Monoclinic Cs3RbAu2Sb2 from first principles

The starting structure is a calculated one from the Open Quantum Materials Database.

How was it computed?
The geometry is from r2SCAN (our DFT code, 500 eV cutoff) under symmetry constraints. Single-point runs followed with the hybrid HSE06 (our DFT code). Values from PBEsol (our DFT code) follow a separate relaxation.

Computing times, on virtual CPUs of a shared AMD EPYC server
Method | k-points | One run
r2SCAN (our DFT code) | 4×4×4 | 1.9 min on 1 CPU
PBEsol (our DFT code) | 4×4×4 | 46 s on 1 CPU
r2SCAN+SOC (our DFT code) | 4×4×4 | 2.1 min on 2 CPUs
revM11 (VASP) | 2×2×2 | not given
HSE06 (our DFT code) | 2×2×2 | 58 s on 1 CPU
One run is the wall time to compute the 8-atom cell from scratch, at fixed geometry with those k-points, plus any analysis of its bands, orbitals and charges, which differs between methods.

Spin-orbit coupling is left out of the properties listed below, though the crystal holds Sb.

Where are the atoms?
data_Cs3RbAu2Sb2
_symmetry_space_group_name_H-M 'Pm'
_symmetry_Int_Tables_number 6
_cell_length_a 6.688
_cell_length_b 7.247
_cell_length_c 7.363
_cell_angle_alpha 90
_cell_angle_beta 111.13
_cell_angle_gamma 90
loop_
_atom_site_label
_atom_site_fract_x
_atom_site_fract_y
_atom_site_fract_z
Rb1 0.3189 0.5 0.3753
Sb1 0.2728 0 0.5781
Sb2 0.7102 0.5 0.0972
Cs1 0.0118 0 0.9804
Cs2 0.6654 0 0.3013
Cs3 0.9797 0.5 0.6961
Au1 0.4985 0.2509 0.8324

What does the calculation predict?
Property | r2SCAN | HSE06 | PBEsol
Band gap (eV) | 1.28 | 1.61 | 0.97
Formation energy (eV/atom) | −0.630 | n/a | −0.485
Volume per atom (Å³) | 41.60 | n/a | 39.39
Bulk modulus (GPa) | n/a | n/a | 15
Harmonic-mean electron mass (m_e) | 0.556 | n/a | 0.504

In r2SCAN the gap is indirect. revM11 typically makes a semiconductor's gap 4.3 eV too wide. The hybrid revM11 in the program VASP disagrees on the band gap, giving 5.37 eV. Local-orbital PBEsol+D3(BJ) in the program SIESTA disagrees on the volume per atom, giving 35.06 Å³.

What is known of its stability?
At 0 K, r2SCAN finds a vibration that is very soft or unstable, though PBEsol finds no imaginary vibration at the zone centre.